Relaxed structures from a DFT study of interstitial O in Si3N4 (P31c)

They can include metastable forms and reference structures, such as a clean host or a free molecule. Learned potentials proposed many of the starting structures, and made any amorphous part.

A periodic cell (N96OSi72, charge -2), relaxed in r2SCAN:
169
Lattice="0 13.4278 0 11.6288 6.7139 0 -3.8763 6.7139 -11.2395" pbc="T T T"
Si -2.295 10.517 -11.215
Si 3.655 12.873 -11.23
Si -1.343 16.861 -11.235
Si 6.405 16.863 -11.235
Si 1.586 17.247 -11.226
Si -0.208 19.577 -11.227
Si 7.536 19.583 -11.238
Si 2.535 23.572 -11.237
Si 5.45 23.957 -11.232
N -2.674 8.83 -11.013
N 1.262 11.31 -11.016
N -2.447 13.396 -11.024
N 5.298 13.404 -11.014
N 1.213 15.555 -11.02
N -2.628 18.014 -11.02
N 5.131 18.027 -11.021
N 1.433 20.107 -11.008
N 5.086 22.27 -11.021
N 2.713 9.325 -9.72
N -1.689 11.106 -9.689
N 2.844 13.12 -9.701
N -1.159 16.038 -9.704
N 6.583 16.045 -9.703
N 2.192 17.824 -9.697
N -1.034 19.836 -9.73
N 6.727 19.83 -9.708
N 6.064 24.538 -9.703
Si 1.316 12.298 -9.59
Si -1.631 12.841 -9.59
Si 6.118 12.845 -9.583
N -0.002 13.421 -9.593
N 7.748 13.425 -9.584
Si 0.319 15.123 -9.591
Si 8.057 15.13 -9.587
Si -2.554 19.017 -9.589
Si 5.188 19.021 -9.592
N 3.871 20.139 -9.594
Si 4.184 21.838 -9.586
Si 2.231 19.566 -9.546
N 3.877 15.661 -8.768
N 7.752 22.364 -8.751
N -0.002 8.942 -8.693
Si -0.262 7.239 -8.395
Si 1.597 9.588 -8.405
Si -1.348 9.98 -8.403
Si 3.639 13.986 -8.42
Si -2.311 16.308 -8.426
Si 5.434 16.331 -8.425
Si 2.532 16.698 -8.413
Si 7.522 20.685 -8.419
Si 6.411 23.408 -8.425
N -2.664 8.859 -8.205
N 1.203 11.288 -8.214
N -2.456 13.446 -8.208
N 5.276 13.44 -8.204
N 1.254 15.534 -8.22
N -2.708 17.983 -8.23
N 5.088 18.018 -8.206
N 1.39 20.164 -8.188
N 5.14 22.249 -8.224
N -1.253 6.799 -7.042
N 2.398 9.089 -6.97
N -1.162 10.836 -6.892
N 6.592 10.801 -6.896
N 2.846 13.758 -6.876
N -1.707 15.739 -6.893
N 6.04 15.745 -6.894
N 2.758 17.479 -6.903
N 6.711 20.447 -6.891
Si 0.323 11.739 -6.786
Si 8.066 11.733 -6.785
N 0.012 13.446 -6.778
N 7.689 13.424 -6.777
Si -1.624 14.012 -6.784
Si 6.085 14.01 -6.775
Si 9.03 14.512 -6.821
Si 4.16 18.488 -6.785
N 3.827 20.177 -6.772
Si 5.144 21.257 -6.791
Si 1.315 14.612 -6.747
Si 2.04 7.349 -6.634
O 0.549 7.909 -5.916
N 3.897 11.215 -5.898
N 7.757 17.895 -5.926
N -0.068 17.957 -5.95
Si -0.14 6.346 -5.673
Si 2.55 10.157 -5.647
Si 5.457 10.531 -5.614
Si 3.652 12.892 -5.602
Si -1.345 16.895 -5.627
Si 6.392 16.873 -5.622
Si 9.333 17.235 -5.622
Si 1.571 17.51 -5.596
Si 7.532 19.587 -5.625
N 1.692 6.042 -5.46
N 5.101 8.847 -5.393
N 1.263 11.321 -5.407
N 8.953 11.287 -5.387
N 5.288 13.429 -5.37
N 8.966 15.545 -5.423
N 1.192 15.657 -5.406
N 5.127 18.042 -5.403
N 9.177 20.115 -5.402
N -1.158 2.625 -4.084
N -1.011 6.429 -4.103
N 2.723 9.319 -4.101
N 6.074 11.109 -4.081
N 2.85 13.116 -4.068
N 6.604 16.042 -4.09
N 9.945 17.821 -4.084
N 6.751 19.822 -4.077
Si 4.197 8.399 -3.979
Si 1.315 12.306 -3.978
Si 9.105 12.307 -3.997
Si 6.139 12.842 -3.971
N 0.007 13.438 -3.977
N 7.767 13.421 -3.971
Si 8.082 15.118 -3.991
Si 0.336 15.16 -4
N 2.244 17.713 -3.955
Si 5.221 19.006 -3.966
Si 10.01 19.563 -3.981
Si 2.328 5.996 -3.899
N 3.921 6.697 -3.907
N 0.007 8.95 -3.075
N 7.76 8.949 -3.109
N 3.914 15.612 -3.067
Si -0.207 7.253 -2.827
Si 7.544 7.261 -2.805
Si 1.582 9.594 -2.82
Si 9.336 9.608 -2.814
Si 6.407 9.984 -2.805
Si 3.675 13.935 -2.786
Si 5.471 16.299 -2.8
Si 10.284 16.694 -2.805
Si 2.552 16.609 -2.74
N 1.446 6.735 -2.606
N 5.126 8.828 -2.587
N 1.209 11.284 -2.594
N 8.977 11.296 -2.593
N 5.318 13.409 -2.568
N 1.251 15.488 -2.567
N 9.001 15.539 -2.595
N 5.11 17.985 -2.578
N 9.185 20.156 -2.588
N 6.731 7.014 -1.274
N 2.206 9.023 -1.28
N 9.944 9.023 -1.274
N 6.606 10.8 -1.27
N 2.852 13.7 -1.266
N 10.613 13.722 -1.28
N 6.092 15.726 -1.273
N 10.465 17.517 -1.272
N 2.749 4.041 -1.226
Si 4.202 4.992 -1.157
Si 2.255 7.288 -1.17
Si 10.002 7.287 -1.162
Si 5.195 7.829 -1.167
Si 0.316 11.707 -1.163
Si 8.08 11.721 -1.171
N 7.768 13.42 -1.161
Si 9.082 14.544 -1.17
N 3.883 6.696 -1.147
N -0.004 13.404 -1.149
Si 6.137 13.989 -1.148
Si 1.317 14.513 -1.15
N 0.012 4.464 -0.302
N 3.888 11.177 -0.309
N 7.758 17.901 -0.309

A periodic cell (N96OSi72), relaxed in r2SCAN:
169
Lattice="0 13.4278 0 11.6288 6.7139 0 -3.8763 6.7139 -11.2395" pbc="T T T"
Si -1.354 16.872 -11.23
Si 7.535 19.593 -11.23
Si 5.447 23.962 -11.229
N -2.672 8.852 -11.03
N 1.249 11.316 -11.03
N -2.452 13.407 -11.025
N 5.302 13.4 -11.028
N 1.201 15.564 -11.028
N -2.632 18.03 -11.025
N 5.125 18.034 -11.028
N 1.423 20.117 -11.031
N 5.084 22.276 -11.025
N 2.717 9.335 -9.711
N -1.691 11.114 -9.711
N 2.85 13.122 -9.711
N -1.16 16.047 -9.706
N 6.593 16.049 -9.711
N 2.186 17.828 -9.711
N -1.027 19.835 -9.711
N 6.725 19.838 -9.706
N 6.065 24.541 -9.706
Si 1.318 12.304 -9.602
Si -1.627 12.847 -9.598
Si 6.124 12.85 -9.599
N 0.002 13.427 -9.6
N 7.753 13.43 -9.6
Si 0.314 15.128 -9.599
Si 8.067 15.132 -9.602
Si -2.56 19.024 -9.598
Si 5.191 19.021 -9.599
Si 2.243 19.562 -9.603
N 3.874 20.141 -9.6
Si 4.187 21.841 -9.598
N 3.876 15.666 -8.753
N 0 8.953 -8.747
N 7.753 22.38 -8.747
Si -0.222 7.266 -8.431
Si 1.571 9.603 -8.43
Si -1.35 9.988 -8.43
Si 3.654 13.98 -8.433
Si -2.306 16.32 -8.429
Si 5.447 16.317 -8.433
Si 2.527 16.701 -8.433
Si 7.534 20.694 -8.43
Si 6.401 23.413 -8.429
N -2.629 8.827 -8.221
N 1.206 11.292 -8.221
N -2.451 13.455 -8.218
N 5.297 13.45 -8.219
N 1.247 15.544 -8.219
N -2.674 18.006 -8.217
N 5.085 18.005 -8.219
N 1.423 20.167 -8.221
N 5.125 22.251 -8.217
N -1.035 7.017 -6.905
N 2.193 9.023 -6.905
N -1.159 10.817 -6.905
N 6.588 10.805 -6.9
N 2.849 13.738 -6.902
N -1.69 15.749 -6.899
N 6.06 15.74 -6.901
N 2.72 17.52 -6.902
N 6.731 20.446 -6.9
Si 2.253 7.289 -6.796
Si 0.314 11.735 -6.796
Si 8.06 11.724 -6.791
N -0.003 13.437 -6.794
N 7.746 13.422 -6.793
Si -1.63 14.015 -6.792
Si 6.118 14.005 -6.792
Si 9.062 14.547 -6.795
Si 1.317 14.555 -6.792
Si 4.194 18.438 -6.792
N 3.885 20.14 -6.794
Si 5.199 21.26 -6.791
N 3.868 11.177 -5.931
N -0.008 17.918 -5.931
N 7.768 17.904 -5.931
Si -0.213 6.192 -5.62
Si 2.496 10.147 -5.62
Si 5.441 10.534 -5.623
Si 3.648 12.865 -5.628
Si -1.35 16.877 -5.623
Si 6.415 16.869 -5.627
Si 9.345 17.231 -5.62
Si 1.565 17.264 -5.628
Si 7.538 19.587 -5.623
N 1.458 6.633 -5.43
N 5.095 8.843 -5.405
N 8.987 11.308 -5.405
N 1.279 11.374 -5.429
N 5.295 13.397 -5.409
N 1.202 15.571 -5.409
N 8.893 15.563 -5.429
N 5.131 18.03 -5.409
N 9.175 20.133 -5.406
O 0.005 8.951 -4.65
N -1.162 2.626 -4.088
N -1.03 6.385 -4.079
N 2.739 9.343 -4.078
N 6.059 11.108 -4.089
N 2.854 13.13 -4.088
N 6.584 16.049 -4.088
N 2.191 17.819 -4.088
N 9.921 17.842 -4.079
N 6.732 19.836 -4.089
Si 2.262 6.122 -3.995
N 3.886 6.712 -3.977
Si 4.204 8.411 -3.984
Si 1.319 12.326 -3.994
Si 9.058 12.296 -3.984
Si 6.115 12.842 -3.983
N -0.003 13.438 -3.977
N 7.746 13.421 -3.977
Si 0.312 15.139 -3.983
Si 8.047 15.122 -3.994
Si 5.203 19.017 -3.983
Si 9.995 19.578 -3.984
N -0.001 8.953 -3.178
N 7.753 8.953 -3.12
N 3.876 15.666 -3.115
Si -0.224 7.199 -2.806
Si 7.532 7.265 -2.811
Si 1.63 9.635 -2.806
Si 9.324 9.605 -2.811
Si 6.401 9.987 -2.811
Si 3.658 13.98 -2.812
Si 5.447 16.32 -2.812
Si 2.525 16.699 -2.812
Si 10.221 16.737 -2.805
N 1.427 6.734 -2.609
N 5.125 8.825 -2.592
N 1.208 11.298 -2.608
N 8.957 11.292 -2.592
N 5.299 13.449 -2.595
N 1.244 15.543 -2.595
N 8.993 15.54 -2.608
N 5.086 18.008 -2.594
N 9.176 20.168 -2.592
N 2.715 4.097 -1.281
N 6.726 7.019 -1.278
N 2.159 9.029 -1.27
N 9.941 9.03 -1.278
N 6.591 10.809 -1.278
N 2.847 13.732 -1.281
N 10.616 13.758 -1.27
N 6.066 15.742 -1.281
N 10.482 17.497 -1.269
Si 4.189 5.014 -1.173
N 3.872 6.717 -1.17
Si 2.243 7.288 -1.173
Si 10 7.297 -1.17
Si 5.195 7.834 -1.17
Si 0.32 11.727 -1.173
Si 8.063 11.726 -1.17
N -0.001 13.424 -1.17
N 7.757 13.43 -1.17
Si 6.124 14.008 -1.174
Si 1.316 14.549 -1.173
Si 9.066 14.556 -1.173
N -0.001 4.481 -0.316
N 3.872 11.188 -0.316
N 7.756 17.902 -0.316
Si 1.573 3.825 -0.004
Si 7.533 6.163 -0.002
Si 10.278 10.157 -0.002
Si 5.447 10.537 -0.002
Si 3.654 12.879 -0.004
Si 6.401 16.868 -0.003

A periodic cell (N96OSi72, charge -1, atomic moments summing to 0.8 μB), relaxed in r2SCAN:
169
Lattice="0 13.4278 0 11.6288 6.7139 0 -3.8763 6.7139 -11.2395" pbc="T T T"
Si -1.358 16.873 -11.231
Si 1.568 17.272 -11.229
Si -0.256 19.612 -11.225
Si 7.529 19.596 -11.235
Si 2.519 23.577 -11.231
N -2.705 8.862 -11.042
N 1.244 11.313 -11.022
N -2.451 13.398 -11.017
N 5.273 13.41 -11.027
N 1.201 15.576 -11.021
N -2.668 17.999 -11.026
N 5.131 18.034 -11.03
N 1.404 20.122 -11.008
N 5.079 22.28 -11.021
N -1.284 20.103 -9.886
N 2.719 9.338 -9.702
N -1.679 11.095 -9.706
N 2.839 13.114 -9.702
N -1.176 16.022 -9.717
N 6.585 16.057 -9.708
N 2.283 17.815 -9.735
N 6.728 19.838 -9.703
N 6.038 24.54 -9.71
Si 1.308 12.286 -9.586
Si -1.624 12.831 -9.593
Si 6.076 12.847 -9.594
N 0.002 13.422 -9.59
N 7.68 13.437 -9.598
Si 0.308 15.129 -9.598
Si 8.056 15.127 -9.6
Si -2.629 19.043 -9.636
Si 5.189 19.023 -9.602
Si 2.228 19.554 -9.569
N 3.884 20.139 -9.609
Si 4.183 21.836 -9.593
O -0.006 18.806 -8.869
N -0.006 8.855 -8.717
N 3.877 15.661 -8.731
N 7.755 22.389 -8.742
Si -0.175 7.037 -8.452
Si 1.548 9.531 -8.417
Si -1.325 9.928 -8.442
Si 3.641 13.979 -8.425
Si -2.301 16.341 -8.44
Si 5.446 16.324 -8.429
Si 2.53 16.707 -8.437
Si 7.538 20.7 -8.433
Si 6.4 23.42 -8.431
N -2.657 8.832 -8.21
N 1.185 11.251 -8.222
N -2.451 13.448 -8.214
N 5.275 13.442 -8.198
N 1.247 15.545 -8.217
N -2.701 18.026 -8.242
N 5.088 18.012 -8.21
N 1.594 20.343 -8.199
N 5.128 22.255 -8.212
N -1.027 7.009 -6.886
N 2.215 9.072 -6.857
N -1.157 10.787 -6.906
N 6.591 10.815 -6.898
N 2.837 13.736 -6.895
N 6.062 15.747 -6.896
N -1.686 15.755 -6.904
N 2.715 17.534 -6.9
N 6.745 20.459 -6.894
Si 0.308 11.714 -6.799
Si 8.066 11.738 -6.799
N -0.003 13.424 -6.789
N 7.748 13.435 -6.787
Si -1.629 14.016 -6.795
Si 6.12 14.012 -6.789
Si 9.086 14.544 -6.8
Si 1.307 14.553 -6.791
Si 4.194 18.45 -6.786
Si 5.218 21.275 -6.78
Si 2.303 7.35 -6.741
N 3.918 20.153 -6.744
N 3.888 11.21 -5.918
N 0.006 17.914 -5.896
N 7.756 17.905 -5.932
Si -0.212 6.179 -5.617
Si 2.533 10.19 -5.601
Si 5.455 10.549 -5.615
Si 3.657 12.893 -5.619
Si -1.347 16.879 -5.622
Si 6.404 16.871 -5.618
Si 9.328 17.243 -5.632
Si 1.575 17.259 -5.618
Si 7.539 19.593 -5.621
N 1.438 6.705 -5.392
N 5.097 8.862 -5.394
N 1.243 11.332 -5.403
N 8.998 11.32 -5.41
N 5.299 13.422 -5.397
N 1.204 15.569 -5.407
N 8.961 15.56 -5.406
N 5.124 18.027 -5.399
N 9.18 20.125 -5.406
N -1.166 2.621 -4.09
N -1.026 6.414 -4.081
N 2.727 9.351 -4.075
N 6.07 11.124 -4.085
N 2.846 13.135 -4.094
N 6.598 16.051 -4.085
N 2.198 17.832 -4.085
N 9.941 17.828 -4.096
N 6.727 19.84 -4.09
Si 2.248 6.139 -3.969
N 3.878 6.723 -3.96
Si 4.196 8.425 -3.974
Si 1.316 12.317 -3.979
Si 9.072 12.309 -3.982
Si 6.123 12.859 -3.974
N -0.003 13.435 -3.974
N 7.755 13.43 -3.976
Si 0.31 15.137 -3.981
Si 8.07 15.129 -3.983
Si 5.194 19.023 -3.978
Si 9.997 19.564 -3.98
N 0.002 8.954 -3.119
N 7.749 8.956 -3.118
N 3.879 15.675 -3.13
Si -0.222 7.266 -2.804
Si 7.528 7.268 -2.81
Si 1.574 9.61 -2.807
Si 9.322 9.608 -2.811
Si 6.401 9.996 -2.807
Si 3.656 13.987 -2.82
Si 5.451 16.322 -2.808
Si 2.526 16.703 -2.81
Si 10.275 16.702 -2.816
N 1.422 6.738 -2.583
N 5.123 8.836 -2.588
N 1.202 11.297 -2.598
N 8.956 11.296 -2.595
N 5.298 13.458 -2.592
N 1.241 15.55 -2.599
N 8.999 15.54 -2.595
N 5.086 18.012 -2.591
N 9.172 20.166 -2.595
N 2.717 4.096 -1.278
N 6.714 7.023 -1.28
N 2.184 9.031 -1.274
N 9.938 9.03 -1.279
N 6.586 10.818 -1.279
N 2.846 13.737 -1.309
N 10.599 13.741 -1.272
N 6.056 15.742 -1.274
N 10.453 17.528 -1.287
Si 4.19 5.015 -1.165
N 3.876 6.718 -1.16
Si 2.246 7.297 -1.159
Si 9.991 7.295 -1.165
Si 5.187 7.847 -1.163
Si 0.302 11.723 -1.176
Si 8.061 11.731 -1.166
N -0.006 13.426 -1.165
N 7.744 13.432 -1.165
Si 6.108 14.006 -1.153
Si 1.318 14.549 -1.173
Si 9.062 14.553 -1.165
N 0 4.486 -0.315
N 3.86 11.205 -0.304
N 7.741 17.903 -0.319
Si 1.568 3.825 0
Si 7.511 6.16 -0.003
Si 10.282 10.158 -0.001
Si 9.312 17.25 -0.007

A periodic cell (N96OSi72, charge +1, atomic moments summing to 0.8 μB), relaxed in r2SCAN:
169
Lattice="0 13.4278 0 11.6288 6.7139 0 -3.8763 6.7139 -11.2395" pbc="T T T"
Si -2.203 10.481 -11.224
Si 6.302 16.805 -11.225
Si 7.515 19.728 -11.211
N -2.674 8.844 -11.045
N 1.244 11.31 -11.024
N -2.455 13.418 -11.028
N 5.299 13.41 -11.026
N 1.208 15.562 -11.025
N -2.631 18.022 -11.025
N 5.124 18.03 -11.037
N 1.419 20.117 -11.024
N 5.078 22.277 -11.022
N 2.715 9.331 -9.708
N -1.73 11.113 -9.699
N 2.846 13.119 -9.71
N -1.162 16.04 -9.711
N 6.622 16.092 -9.703
N 2.193 17.826 -9.713
N -1.032 19.837 -9.713
N 6.735 19.811 -9.689
N 6.062 24.54 -9.71
Si 1.317 12.304 -9.6
Si 6.122 12.844 -9.602
Si -1.632 12.86 -9.591
N -0.006 13.423 -9.6
N 7.751 13.432 -9.603
Si 0.314 15.128 -9.602
Si 8.081 15.12 -9.601
Si -2.561 19.016 -9.603
Si 5.181 19.015 -9.591
Si 2.242 19.561 -9.601
N 3.878 20.137 -9.6
Si 4.184 21.843 -9.597
N 3.884 15.666 -8.751
N -0.008 8.953 -8.75
N 7.751 22.373 -8.748
Si -0.224 7.26 -8.434
Si 1.568 9.602 -8.435
Si -1.355 9.978 -8.411
Si 3.657 13.976 -8.436
Si -2.304 16.317 -8.434
Si 5.444 16.324 -8.412
Si 2.526 16.7 -8.436
Si 7.536 20.696 -8.403
Si 6.399 23.412 -8.433
N -2.636 8.824 -8.213
N 1.196 11.288 -8.219
N -2.454 13.446 -8.208
N 5.305 13.46 -8.222
N 1.251 15.538 -8.221
N -2.672 18.003 -8.219
N 5.085 18.009 -8.211
N 1.42 20.163 -8.217
N 5.125 22.246 -8.217
N -1.028 7.018 -6.901
N 2.182 9.026 -6.904
N -1.165 10.81 -6.898
N 6.591 10.804 -6.903
N 2.851 13.731 -6.906
N -1.69 15.741 -6.902
N 6.07 15.74 -6.899
N 2.715 17.518 -6.903
N 6.721 20.444 -6.891
Si 2.241 7.293 -6.791
Si 0.313 11.725 -6.789
Si 8.063 11.72 -6.793
N 0.001 13.426 -6.789
N 7.752 13.422 -6.789
Si -1.625 14.008 -6.783
Si 6.123 14.002 -6.789
Si 1.319 14.547 -6.795
Si 9.068 14.541 -6.786
Si 4.182 18.441 -6.784
N 3.871 20.141 -6.787
Si 5.188 21.262 -6.787
N 3.874 11.186 -5.941
N -0.001 17.902 -5.935
N 7.751 17.902 -5.935
Si -0.223 6.161 -5.624
Si 2.524 10.151 -5.627
Si 5.445 10.534 -5.626
Si 3.654 12.873 -5.627
Si -1.35 16.867 -5.625
Si 6.401 16.869 -5.62
Si 1.569 17.246 -5.627
Si 9.321 17.248 -5.619
Si 7.532 19.587 -5.617
N 1.42 6.691 -5.403
N 5.081 8.847 -5.405
N 1.244 11.309 -5.409
N 8.996 11.309 -5.407
N 5.298 13.401 -5.409
N 1.206 15.559 -5.412
N 8.957 15.56 -5.407
N 5.121 18.027 -5.406
N 9.175 20.117 -5.405
N -1.161 2.61 -4.094
N -1.037 6.412 -4.093
N 2.714 9.329 -4.094
N 6.061 11.11 -4.093
N 2.848 13.115 -4.095
N 6.591 16.046 -4.092
N 2.194 17.821 -4.096
N 9.938 17.822 -4.09
N 6.725 19.832 -4.088
Si 2.249 6.125 -3.989
N 3.874 6.711 -3.976
Si 4.187 8.414 -3.982
Si 1.317 12.299 -3.984
Si 9.064 12.307 -3.991
Si 6.118 12.845 -3.983
N -0.002 13.419 -3.982
N 7.748 13.425 -3.979
Si 0.314 15.117 -3.991
Si 8.061 15.127 -3.986
Si 5.194 19.018 -3.982
Si 9.999 19.555 -3.984
N -0.001 8.946 -3.126
N 7.748 8.946 -3.127
N 3.881 15.661 -3.129
Si -0.226 7.26 -2.822
Si 7.529 7.258 -2.814
Si 1.571 9.603 -2.82
Si 9.316 9.6 -2.834
Si 6.396 9.983 -2.819
Si 3.654 13.972 -2.821
Si 5.45 16.315 -2.815
Si 2.525 16.684 -2.831
Si 10.275 16.697 -2.815
N 1.423 6.727 -2.592
N 5.12 8.825 -2.596
N 1.205 11.286 -2.598
N 8.944 11.287 -2.603
N 5.298 13.445 -2.597
N 1.268 15.501 -2.615
N 8.991 15.543 -2.6
N 5.088 18.004 -2.598
N 9.175 20.16 -2.6
O 0.015 4.533 -1.849
N 2.733 4.079 -1.284
N 6.725 7.017 -1.28
N 2.187 9.027 -1.284
N 9.937 9.021 -1.287
N 6.591 10.803 -1.282
N 2.853 13.725 -1.283
N 10.592 13.766 -1.274
N 6.063 15.741 -1.28
N 10.466 17.516 -1.281
Si 4.208 5.016 -1.177
N 3.879 6.712 -1.168
Si 2.26 7.303 -1.181
Si 10 7.269 -1.179
Si 5.198 7.838 -1.171
Si 0.313 11.712 -1.172
Si 8.046 11.733 -1.189
N -0.001 13.416 -1.17
N 7.745 13.429 -1.169
Si 6.11 14.007 -1.172
Si 1.321 14.523 -1.193
Si 9.043 14.567 -1.175
N 0.024 4.523 -0.454
N 3.875 11.186 -0.31
N 7.751 17.903 -0.311
Si 7.53 6.163 -0.002
Si 2.526 10.152 -0.002
Si 5.446 10.535 -0.002
Si 3.654 12.873 -0.003
Si 6.402 16.864 -0.002
Si 9.323 17.251 -0.002

A periodic cell (N96OSi72), relaxed in r2SCAN:
169
Lattice="0 13.4278 0 11.6288 6.7139 0 -3.8763 6.7139 -11.2395" pbc="T T T"
Si 3.658 12.875 -11.234
Si 1.567 17.255 -11.235
Si 5.454 23.971 -11.23
N -2.66 8.847 -11.033
N 1.254 11.32 -11.028
N -2.455 13.405 -11.022
N 5.303 13.4 -11.036
N 1.202 15.568 -11.018
N -2.632 18.033 -11.032
N 5.13 18.036 -11.023
N 1.417 20.126 -11.04
N 5.09 22.28 -11.015
N 2.717 9.335 -9.707
N -1.688 11.117 -9.713
N 2.846 13.144 -9.708
N -1.175 16.052 -9.712
N 6.603 16.059 -9.711
N 2.176 17.85 -9.716
N -1.028 19.841 -9.722
N 6.729 19.837 -9.709
N 6.062 24.55 -9.692
Si 1.317 12.32 -9.605
Si -1.626 12.851 -9.601
Si 6.123 12.866 -9.604
N 0 13.441 -9.599
N 7.757 13.435 -9.605
Si 0.3 15.144 -9.599
Si 8.072 15.136 -9.605
Si -2.561 19.025 -9.609
Si 5.195 19.024 -9.596
Si 2.243 19.576 -9.613
N 3.876 20.147 -9.597
Si 4.19 21.847 -9.591
N 3.866 15.719 -8.803
N 0.002 8.953 -8.746
N 7.746 22.379 -8.74
Si 3.651 14.044 -8.453
Si -0.222 7.267 -8.44
Si 1.57 9.617 -8.438
Si -1.345 9.994 -8.435
Si -2.311 16.321 -8.432
Si 5.446 16.324 -8.442
Si 2.512 16.73 -8.441
Si 7.539 20.688 -8.434
Si 6.393 23.412 -8.423
N 5.314 13.541 -8.258
N -2.626 8.834 -8.218
N 1.168 11.296 -8.238
N -2.446 13.453 -8.216
N 1.21 15.6 -8.223
N -2.674 18.011 -8.221
N 5.093 18.016 -8.209
N 1.421 20.166 -8.223
N 5.114 22.252 -8.192
O 3.758 11.696 -7.028
N -1.026 7.024 -6.905
N 2.183 9.02 -6.901
N -1.156 10.813 -6.897
N 6.608 10.786 -6.877
N 2.863 13.952 -6.897
N -1.696 15.745 -6.899
N 6.055 15.748 -6.901
N 2.71 17.532 -6.898
N 6.738 20.426 -6.905
Si 2.246 7.278 -6.798
Si 0.316 11.737 -6.801
Si 8.076 11.735 -6.791
N 0.012 13.441 -6.788
N 7.756 13.431 -6.798
Si -1.624 14.009 -6.79
Si 6.124 14.012 -6.805
Si 1.298 14.614 -6.798
Si 9.072 14.554 -6.796
Si 4.191 18.434 -6.787
N 3.876 20.137 -6.783
Si 5.21 21.233 -6.784
N -0.009 17.916 -5.934
N 7.758 17.895 -5.93
Si 3.646 12.881 -5.762
N 3.94 11.001 -5.733
Si -0.225 6.172 -5.622
Si 2.462 10.061 -5.567
Si -1.35 16.869 -5.619
Si 6.403 16.865 -5.625
Si 9.33 17.247 -5.621
Si 1.563 17.268 -5.619
Si 7.542 19.58 -5.619
Si 5.59 10.417 -5.543
N 1.424 6.695 -5.404
N 1.272 11.303 -5.424
N 8.998 11.315 -5.403
N 5.304 13.344 -5.446
N 1.166 15.596 -5.401
N 8.965 15.559 -5.404
N 5.125 18.022 -5.404
N 9.184 20.115 -5.405
N 5.179 8.753 -5.346
N 2.864 13.113 -4.16
N -1.171 2.619 -4.085
N -1.031 6.41 -4.087
N 2.718 9.277 -4.054
N 6.592 16.04 -4.094
N 2.183 17.83 -4.086
N 9.948 17.822 -4.089
N 6.737 19.816 -4.082
Si 2.245 6.131 -3.976
N 3.881 6.691 -3.964
Si 4.215 8.376 -3.952
N 6.117 11.088 -4.05
Si 1.339 12.31 -3.996
Si 9.066 12.304 -3.977
Si 6.118 12.836 -4.001
N 0.009 13.422 -3.983
N 7.748 13.424 -3.984
Si 0.304 15.132 -3.98
Si 8.065 15.124 -3.982
Si 5.201 19.003 -3.977
Si 10.008 19.556 -3.981
N 0 8.949 -3.119
N 7.756 8.937 -3.104
N 3.876 15.661 -3.139
Si 3.653 13.964 -2.861
Si 7.538 7.247 -2.804
Si -0.223 7.26 -2.808
Si 1.568 9.593 -2.786
Si 9.325 9.602 -2.805
Si 6.417 9.968 -2.767
Si 5.447 16.311 -2.817
Si 2.528 16.698 -2.817
Si 10.276 16.699 -2.808
N 1.422 6.735 -2.591
N 5.122 8.825 -2.568
N 1.218 11.289 -2.607
N 8.957 11.289 -2.591
N 5.299 13.444 -2.617
N 1.243 15.545 -2.601
N 8.996 15.54 -2.593
N 5.089 17.997 -2.593
N 9.184 20.155 -2.596
N 2.722 4.09 -1.283
N 6.725 7.013 -1.273
N 2.184 9.023 -1.264
N 9.944 9.028 -1.276
N 6.601 10.804 -1.257
N 2.848 13.723 -1.314
N 10.599 13.734 -1.277
N 6.063 15.739 -1.284
N 10.473 17.52 -1.276
Si 4.194 5.008 -1.172
N 3.876 6.71 -1.163
Si 2.246 7.288 -1.164
Si 10.004 7.292 -1.174
Si 5.195 7.828 -1.151
Si 0.317 11.729 -1.181
Si 8.07 11.731 -1.163
N 0.004 13.428 -1.175
N 7.751 13.43 -1.168
Si 6.119 14.004 -1.187
Si 1.322 14.549 -1.182
Si 9.068 14.552 -1.164
N 0.004 4.477 -0.323
N 3.873 11.189 -0.32
N 7.756 17.902 -0.307
Si 1.575 3.823 -0.006
Si 2.52 10.159 0.001
Si 10.282 10.158 -0.003
Si 3.651 12.88 -0.021
Si 11.408 12.875 -0.002
Si 6.403 16.867 -0.004
